Tetragonal HfRu2Sb from first principles

The starting structure is a calculated one from the Alexandria database (agm001221741).

Method
Structure relaxed by r2SCAN in our DFT code. Relaxed separately: PBEsol (our DFT code).

Computing times, on virtual CPUs of a shared AMD EPYC server
Method | k-points | One run
r2SCAN (our DFT code) | 9×9×11 | 40 s on 1 CPU
PBEsol (our DFT code) | 9×9×11 | 28 s on 1 CPU
MN15-L (VASP) | 9×9×11 | not given
MS2 (VASP) | 9×9×11 | not given
HSE06 (our DFT code) | 7×7×9 | 29 s on 4 CPUs
PBEsol+DMFT (w2dynamics) | 16×12×12 | not given
One run is the wall time to compute the 4-atom cell from scratch, at fixed geometry with those k-points, plus any analysis of its bands, orbitals and charges, which differs between methods. DMFT's k-points and times are for primitive cells, which can have fewer atoms, and one run covers its bands and all the iterations of its loop.

The plasma energy is the unscreened one, from the bands' slopes on the Fermi surface, which was sampled on a fine grid of its own, and not on the k-mesh. It is not the plasmon's energy, which is shifted by transitions between bands. Among metals that have been measured, Drude fits to optical data mostly come within 10% of such values for simple and noble metals. They are up to about 40% lower for transition metals and their compounds, and lower still for strongly correlated ones. The mean over directions is a root mean square, and can be far from the value in any one direction: here the values in the basal plane and along c differ by a factor of up to 1.9. Spin-orbit coupling can matter with Hf: in tests on metals with 5d elements, it lowered the plasma energy by 5% typically and 17% at most. The resistivity is only the part that phonons cause in a perfect, ordered crystal, by the Boltzmann equation with harmonic phonons and no thermal expansion. In tests, half of 74 compounds measured 1.1 to 2 times r2SCAN's value, or 1.2 to 2.1 times PBEsol's, in part from their defects. A quarter measured more, carbides often several times as much, and a few about a third less than was computed. Spin-orbit coupling is left out, and can matter with Hf: in tests with Ta, W, Re, Ir and Pt, leaving it out put the resistivity 4 to 36% low. The mean over directions is the inverse of the mean conductivity, and is near a polycrystal's value.

Structure
{"space_group": "P4/mmm (No. 123)", "abc_angstrom": [4.371, 4.371, 3.478], "angles": [90, 90, 90], "sites": [["Ru", "2e", 0, 0.5, 0.5], ["Sb", "1c", 0.5, 0.5, 0], ["Hf", "1a", 0, 0, 0]]}

Stability
At 0 K, r2SCAN finds no imaginary vibration in a supercell of 144 atoms, though the machine-learned potential PET-MAD-S 1.6 finds it unstable, with imaginary vibration in a supercell of 64 atoms (down to 33i cm⁻¹).

Properties
Property | Method and value
Formation energy (eV/atom) | r2SCAN gives −0.484, PBEsol gives −0.444
Volume per atom (Å³) | r2SCAN gives 16.61, PBEsol gives 16.37
Resistivity from phonons at 300 K (mean over directions), in μΩ cm | r2SCAN gives 52.3, PBEsol gives 43.8
Drude plasma energy (mean over directions), in eV | r2SCAN gives 3.72, PBEsol gives 3.73

It has no band gap in r2SCAN. It has none in HSE06 either. Dynamical mean-field theory (PBEsol+DMFT in w2dynamics; U = 4.7 eV and J = 0.62 eV on Ru d; a static U of 2 eV on Sb p) describes the paramagnet at 600 K. Such results depend on U and J, and some true Mott insulators stay metals. The paramagnet is a Fermi liquid. It has a mass enhancement of 1.1 and no large unscreened d moment.